Ca3Zn4P4 (Immm)

Ca3Zn4P4 was modelled from Ca3Zn4As4 (Immm; itself made from Li4Ba3As4 by substitution) by replacing As by P.

Structure relaxed by PBEsol in the program VASP. Relaxed separately: the machine-learned potential PET-OMAD-S.

Computing times, on virtual CPUs of a shared server
Method | k-points | One run
PBEsol (VASP) | 8×8×8 | 3 min on 12 CPUs
PET-OMAD-S | n/a | under 1 s on 1 CPU
One run is the wall time to compute the 11-atom cell from scratch, at fixed geometry with those k-points, plus any analysis of its bands, orbitals and charges, which differs between methods.

A machine-learned potential finds that this structure, once disturbed, distorts and gains at least 40 meV per atom. The density of states is a broadened average over interpolated bands, and can be 20% or more from the value at the Fermi level itself. The formation energy's elemental references include orthorhombic P.

The crystal is orthorhombic (Immm). Its primitive cell in extended XYZ format, in Å:
11
Lattice="-3.8632 0 0 0 7.9791 0 1.9316 -3.9895 -6.4913" pbc="T T T"
Ca 0 3.99 -1.461
Ca -1.932 0 -5.031
Ca 0 0 0
Zn -1.932 6.412 -2.308
Zn 0 -2.422 -4.183
Zn 0 2.422 -4.183
Zn -1.932 1.567 -2.308
P -1.932 2.213 0
P -1.932 3.99 -3.556
P 0 0 -2.935
P -1.932 5.766 0

At 0 K, PET-OMAD-S finds it unstable, with imaginary vibration at the zone centre (down to 58i cm⁻¹).

Formation energy (eV/atom): PBEsol gives −0.631, PET-OMAD-S gives −0.638
Volume per atom (Å³): PBEsol gives 18.19, PET-OMAD-S gives 18.25
Density of states within 0.4 eV of E_F (states/eV per atom): PBEsol gives 0.17

It has no band gap in PBEsol.